Relaxed structures: BSe

Biaxial strain was applied to BSe in the (0001) plane. Positive strain is tensile. The atoms and the rest of the lattice relaxed, so that the only stress is the imposed one.

BSe (R-3m), relaxed in LDA (VASP):
{"group": "R-3m", "cell": {"a": 3.221, "c": 21.034}, "sites": [["B", "6c", 0, 0, 0.0397], ["Se", "6c", 0, 0, 0.2499]]}

BSe (R-3m), -2% biaxial strain in the (0001) plane, relaxed in r2SCAN+D3(BJ) (VASP) (doubtful: two programs disagree under rev-vdW-DF2):
{"group": "R-3m", "cell": {"a": 3.186, "c": 21.331}, "sites": [["B", "6c", 0, 0, 0.0394], ["Se", "6c", 0, 0, 0.2502]]}

BSe (R-3m), -2% biaxial strain in the (0001) plane, relaxed in rev-vdW-DF2 (Quantum ESPRESSO) (doubtful: two programs disagree under rev-vdW-DF2):
{"group": "R-3m", "cell": {"a": 3.194, "c": 21.436}, "sites": [["B", "6c", 0, 0, 0.0393], ["Se", "6c", 0, 0, 0.2501]]}

BSe (R-3m), -2% biaxial strain in the (0001) plane, relaxed in LDA (VASP):
{"group": "R-3m", "cell": {"a": 3.157, "c": 21.223}, "sites": [["B", "6c", 0, 0, 0.0394], ["Se", "6c", 0, 0, 0.2499]]}

BSe (R-3m), -2% biaxial strain in the (0001) plane, relaxed in r2SCAN+rVV10 (VASP):
{"group": "R-3m", "cell": {"a": 3.192, "c": 21.396}, "sites": [["B", "6c", 0, 0, 0.0393], ["Se", "6c", 0, 0, 0.2503]]}

BSe (R-3m), -1% biaxial strain in the (0001) plane, relaxed in r2SCAN+D3(BJ) (VASP):
{"group": "R-3m", "cell": {"a": 3.219, "c": 21.238}, "sites": [["B", "6c", 0, 0, 0.0396], ["Se", "6c", 0, 0, 0.2502]]}

BSe (R-3m), -1% biaxial strain in the (0001) plane, relaxed in rev-vdW-DF2 (Quantum ESPRESSO):
{"group": "R-3m", "cell": {"a": 3.227, "c": 21.33}, "sites": [["B", "6c", 0, 0, 0.0395], ["Se", "6c", 0, 0, 0.2501]]}

BSe (R-3m), -1% biaxial strain in the (0001) plane, relaxed in LDA (VASP):
{"group": "R-3m", "cell": {"a": 3.189, "c": 21.117}, "sites": [["B", "6c", 0, 0, 0.0396], ["Se", "6c", 0, 0, 0.2499]]}

BSe (R-3m), -1% biaxial strain in the (0001) plane, relaxed in r2SCAN+rVV10 (VASP):
{"group": "R-3m", "cell": {"a": 3.224, "c": 21.299}, "sites": [["B", "6c", 0, 0, 0.0395], ["Se", "6c", 0, 0, 0.2503]]}

BSe (R-3m), +1% biaxial strain in the (0001) plane, relaxed in r2SCAN+D3(BJ) (VASP) (doubtful: two programs disagree under rev-vdW-DF2):
{"group": "R-3m", "cell": {"a": 3.284, "c": 21.095}, "sites": [["B", "6c", 0, 0, 0.0398], ["Se", "6c", 0, 0, 0.2503]]}

BSe (R-3m), +1% biaxial strain in the (0001) plane, relaxed in rev-vdW-DF2 (Quantum ESPRESSO) (doubtful: two programs disagree under rev-vdW-DF2):
{"group": "R-3m", "cell": {"a": 3.292, "c": 21.186}, "sites": [["B", "6c", 0, 0, 0.0397], ["Se", "6c", 0, 0, 0.2502]]}

BSe (R-3m), +1% biaxial strain in the (0001) plane, relaxed in LDA (VASP):
{"group": "R-3m", "cell": {"a": 3.254, "c": 20.798}, "sites": [["B", "6c", 0, 0, 0.0402], ["Se", "6c", 0, 0, 0.2494]]}

BSe (R-3m), +1% biaxial strain in the (0001) plane, relaxed in r2SCAN+rVV10 (VASP):
{"group": "R-3m", "cell": {"a": 3.29, "c": 21.139}, "sites": [["B", "6c", 0, 0, 0.0398], ["Se", "6c", 0, 0, 0.2503]]}

BSe (R-3m), +2% biaxial strain in the (0001) plane, relaxed in r2SCAN+D3(BJ) (VASP) (doubtful: two programs disagree under rev-vdW-DF2):
{"group": "R-3m", "cell": {"a": 3.316, "c": 21.059}, "sites": [["B", "6c", 0, 0, 0.0399], ["Se", "6c", 0, 0, 0.2505]]}

BSe (R-3m), +2% biaxial strain in the (0001) plane, relaxed in rev-vdW-DF2 (Quantum ESPRESSO) (doubtful: two programs disagree under rev-vdW-DF2):
{"group": "R-3m", "cell": {"a": 3.324, "c": 21.164}, "sites": [["B", "6c", 0, 0, 0.0398], ["Se", "6c", 0, 0, 0.2504]]}

BSe (R-3m), +2% biaxial strain in the (0001) plane, relaxed in LDA (VASP):
{"group": "R-3m", "cell": {"a": 3.286, "c": 20.687}, "sites": [["B", "6c", 0, 0, 0.0404], ["Se", "6c", 0, 0, 0.2493]]}

BSe (R-3m), +2% biaxial strain in the (0001) plane, relaxed in r2SCAN+rVV10 (VASP):
{"group": "R-3m", "cell": {"a": 3.322, "c": 21.087}, "sites": [["B", "6c", 0, 0, 0.0398], ["Se", "6c", 0, 0, 0.2505]]}

BSe (R-3m), +2% biaxial strain in the (0001) plane, other dimensions held, relaxed in r2SCAN+D3(BJ) (VASP) (doubtful: two programs disagree under rev-vdW-DF2):
{"group": "R-3m", "cell": {"a": 3.316, "c": 21.178}, "sites": [["B", "6c", 0, 0, 0.0397], ["Se", "6c", 0, 0, 0.2509]]}

BSe (R-3m), +2% biaxial strain in the (0001) plane, other dimensions held, relaxed in rev-vdW-DF2 (Quantum ESPRESSO) (doubtful: two programs disagree under rev-vdW-DF2):
{"group": "R-3m", "cell": {"a": 3.324, "c": 21.263}, "sites": [["B", "6c", 0, 0, 0.0396], ["Se", "6c", 0, 0, 0.2508]]}

BSe (R-3m), +2% biaxial strain in the (0001) plane, other dimensions held, relaxed in LDA (VASP):
{"group": "R-3m", "cell": {"a": 3.286, "c": 21.036}, "sites": [["B", "6c", 0, 0, 0.0397], ["Se", "6c", 0, 0, 0.2506]]}

BSe (R-3m), +2% biaxial strain in the (0001) plane, other dimensions held, relaxed in r2SCAN+rVV10 (VASP):
{"group": "R-3m", "cell": {"a": 3.322, "c": 21.221}, "sites": [["B", "6c", 0, 0, 0.0396], ["Se", "6c", 0, 0, 0.2509]]}
